Relaxed structures: AuSnBi

Films of AuSnBi with (110) faces were cut to different thicknesses. Each has the bulk's composition, and bare surfaces. The in-plane lattice was held at the bulk's, and all atoms relaxed.

AuSnBi (F-43m), relaxed in r2SCAN (our DFT code):
{"group": "F-43m", "cell": {"a": 6.883}, "sites": [["Au", "4a", 0, 0, 0], ["Bi", "4d", 0.25, 0.25, 0.75], ["Sn", "4c", 0.25, 0.25, 0.25]]}

AuSnBi (F-43m), relaxed in r2SCAN+SOC (our DFT code):
{"group": "F-43m", "cell": {"a": 6.894}, "sites": [["Au", "4a", 0, 0, 0], ["Bi", "4d", 0.25, 0.25, 0.75], ["Sn", "4c", 0.25, 0.25, 0.25]]}

AuSnBi (F-43m), relaxed in vdW-DF-C09 (SIESTA):
{"group": "F-43m", "cell": {"a": 6.891}, "sites": [["Au", "4a", 0, 0, 0], ["Bi", "4d", 0.25, 0.25, 0.75], ["Sn", "4c", 0.25, 0.25, 0.25]]}

The (110) surface of AuSnBi (F-43m), 4.8 Å film, relaxed in r2SCAN (our DFT code):
6
Lattice="6.8831 0 0 0 4.8671 0 0 0 15.4135" pbc="T T F"
Bi 1.899 0 6.258
Sn 4.944 0 6.515
Au 3.481 2.434 6.983
Au 0.039 0 8.431
Sn 1.503 2.434 8.898
Bi 5.341 2.434 9.155

The (110) surface of AuSnBi (F-43m), 4.8 Å film, relaxed in PBEsol (our DFT code):
6
Lattice="6.8264 0 0 0 4.827 0 0 0 15.4135" pbc="T T F"
Bi 1.854 0 6.279
Sn 4.936 0 6.521
Au 3.449 2.413 6.925
Au 0.036 0 8.489
Sn 1.523 2.413 8.892
Bi 5.267 2.413 9.134

The (110) surface of AuSnBi (F-43m), 4.8 Å film, relaxed in r2SCAN+SOC (our DFT code):
6
Lattice="6.8943 0 0 0 4.875 0 0 0 15.4135" pbc="T T F"
Bi 1.888 0 6.23
Sn 4.956 0 6.542
Au 3.498 2.438 6.969
Au 0.051 0 8.445
Sn 1.508 2.438 8.872
Bi 5.335 2.438 9.184

The (110) surface of AuSnBi (F-43m), 4.8 Å film, relaxed in vdW-DF-C09 (SIESTA):
6
Lattice="6.8909 0 0 0 4.8726 0 0 0 15.4135" pbc="T T F"
Bi 1.863 0 6.26
Sn 4.994 0 6.491
Au 3.479 2.436 6.873
Au 0.034 0 8.54
Sn 1.549 2.436 8.922
Bi 5.308 2.436 9.153

The (110) surface of AuSnBi (F-43m), 7.2 Å film, relaxed in r2SCAN (our DFT code):
9
Lattice="6.8831 0 0 0 4.8671 0 0 0 17.827" pbc="T T F"
Bi 1.843 0 6.413
Sn 4.982 0 6.427
Au 3.43 2.434 6.829
Au 0.065 0 8.913
Sn 1.61 2.434 8.913
Bi 5.348 2.434 8.913
Au 3.43 2.434 10.998
Bi 1.843 0 11.414
Sn 4.982 0 11.4

The (110) surface of AuSnBi (F-43m), 7.2 Å film, relaxed in PBEsol (our DFT code):
9
Lattice="6.8264 0 0 0 4.827 0 0 0 17.827" pbc="T T F"
Bi 1.787 0 6.433
Sn 4.982 0 6.468
Au 3.399 2.413 6.805
Au 0.066 0 8.913
Sn 1.62 2.413 8.913
Bi 5.283 2.413 8.913
Au 3.399 2.413 11.022
Bi 1.787 0 11.394
Sn 4.982 0 11.359

The (110) surface of AuSnBi (F-43m), 7.2 Å film, relaxed in r2SCAN+SOC (our DFT code):
9
Lattice="6.8943 0 0 0 4.875 0 0 0 17.827" pbc="T T F"
Bi 1.815 0 6.384
Sn 4.963 0 6.446
Au 3.449 2.438 6.835
Au 0.102 0 8.913
Sn 1.644 2.438 8.913
Bi 5.376 2.438 8.913
Au 3.449 2.438 10.992
Bi 1.815 0 11.443
Sn 4.963 0 11.381

The (110) surface of AuSnBi (F-43m), 7.2 Å film, relaxed in vdW-DF-C09 (SIESTA):
9
Lattice="6.8909 0 0 0 4.8726 0 0 0 17.827" pbc="T T F"
Bi 1.769 0 6.381
Sn 5.051 0 6.452
Au 3.43 2.436 6.718
Au 0.083 0 8.913
Sn 1.662 2.436 8.913
Bi 5.319 2.436 8.913
Au 3.43 2.436 11.109
Bi 1.769 0 11.446
Sn 5.051 0 11.375

The (110) surface of AuSnBi (F-43m), 9.7 Å film, relaxed in r2SCAN (our DFT code):
12
Lattice="6.8831 0 0 0 4.8671 0 0 0 20.2405" pbc="T T F"
Bi 1.88 0 6.12
Sn 4.943 0 6.423
Au 3.465 2.434 6.789
Au 0.065 0 8.398
Sn 1.564 2.434 8.796
Bi 5.29 2.434 9.045
Bi 1.849 0 11.196
Sn 5.006 0 11.445
Au 3.506 2.434 11.842
Au 0.023 0 13.451
Sn 1.502 2.434 13.818
Bi 5.322 2.434 14.12

The (110) surface of AuSnBi (F-43m), 9.7 Å film, relaxed in PBEsol (our DFT code):
12
Lattice="6.8264 0 0 0 4.827 0 0 0 20.2405" pbc="T T F"
Bi 1.779 0 6.27
Sn 4.934 0 6.536
Au 3.388 2.413 6.764
Au 0.09 0 8.669
Sn 1.649 2.413 8.92
Bi 5.226 2.413 9.004
Bi 1.813 0 11.237
Sn 5.062 0 11.321
Au 3.503 2.413 11.571
Au 6.801 0 13.476
Sn 1.521 2.413 13.704
Bi 5.192 2.413 13.97

The (110) surface of AuSnBi (F-43m), 9.7 Å film, relaxed in r2SCAN+SOC (our DFT code):
12
Lattice="6.8943 0 0 0 4.875 0 0 0 20.2405" pbc="T T F"
Bi 1.869 0 6.124
Sn 4.971 0 6.419
Au 3.513 2.438 6.788
Au 0.038 0 8.434
Sn 1.568 2.438 8.744
Bi 5.276 2.438 9.083
Bi 1.828 0 11.158
Sn 5.016 0 11.497
Au 3.486 2.438 11.807
Au 0.066 0 13.453
Sn 1.524 2.438 13.821
Bi 5.316 2.438 14.117

The (110) surface of AuSnBi (F-43m), 9.7 Å film, relaxed in vdW-DF-C09 (SIESTA):
12
Lattice="6.8909 0 0 0 4.8726 0 0 0 20.2405" pbc="T T F"
Bi 1.766 0 6.27
Sn 5.008 0 6.486
Au 3.416 2.436 6.698
Au 0.079 0 8.732
Sn 1.686 2.436 8.925
Bi 5.272 2.436 8.973
Bi 1.827 0 11.267
Sn 5.131 0 11.315
Au 3.524 2.436 11.508
Au 6.862 0 13.543
Sn 1.563 2.436 13.754
Bi 5.211 2.436 13.97

The (110) surface of AuSnBi (F-43m), 12.1 Å film, relaxed in r2SCAN (our DFT code):
15
Lattice="6.8831 0 0 0 4.8671 0 0 0 22.6539" pbc="T T F"
Bi 1.62 0 6.325
Sn 4.809 0 6.42
Au 3.238 2.434 6.734
Au 0.13 0 8.841
Bi 5.294 2.434 8.78
Sn 1.694 2.434 9.031
Bi 2.01 0 11.327
Sn 5.365 0 11.327
Au 3.797 2.434 11.327
Sn 1.694 2.434 13.623
Au 0.13 0 13.813
Bi 5.294 2.434 13.874
Au 3.238 2.434 15.92
Sn 4.809 0 16.234
Bi 1.62 0 16.329

The (110) surface of AuSnBi (F-43m), 12.1 Å film, relaxed in PBEsol (our DFT code):
15
Lattice="6.8264 0 0 0 4.827 0 0 0 22.6539" pbc="T T F"
Bi 1.673 0 6.384
Sn 4.943 0 6.504
Au 3.324 2.413 6.739
Au 0.076 0 8.827
Bi 5.216 2.413 8.896
Sn 1.69 2.413 8.982
Bi 1.802 0 11.327
Sn 5.192 0 11.327
Au 3.532 2.413 11.327
Sn 1.69 2.413 13.672
Au 0.076 0 13.827
Bi 5.216 2.413 13.758
Au 3.324 2.413 15.915
Sn 4.943 0 16.15
Bi 1.673 0 16.27

The (110) surface of AuSnBi (F-43m), 12.1 Å film, relaxed in vdW-DF-C09 (SIESTA):
15
Lattice="6.8909 0 0 0 4.8726 0 0 0 22.6539" pbc="T T F"
Bi 1.663 0 6.323
Sn 4.998 0 6.467
Au 3.339 2.436 6.661
Au 0.08 0 8.823
Bi 5.264 2.436 8.867
Sn 1.713 2.436 8.967
Bi 1.834 0 11.327
Sn 5.26 0 11.327
Au 3.582 2.436 11.327
Sn 1.713 2.436 13.687
Au 0.08 0 13.831
Bi 5.264 2.436 13.787
Au 3.339 2.436 15.993
Sn 4.998 0 16.187
Bi 1.663 0 16.331
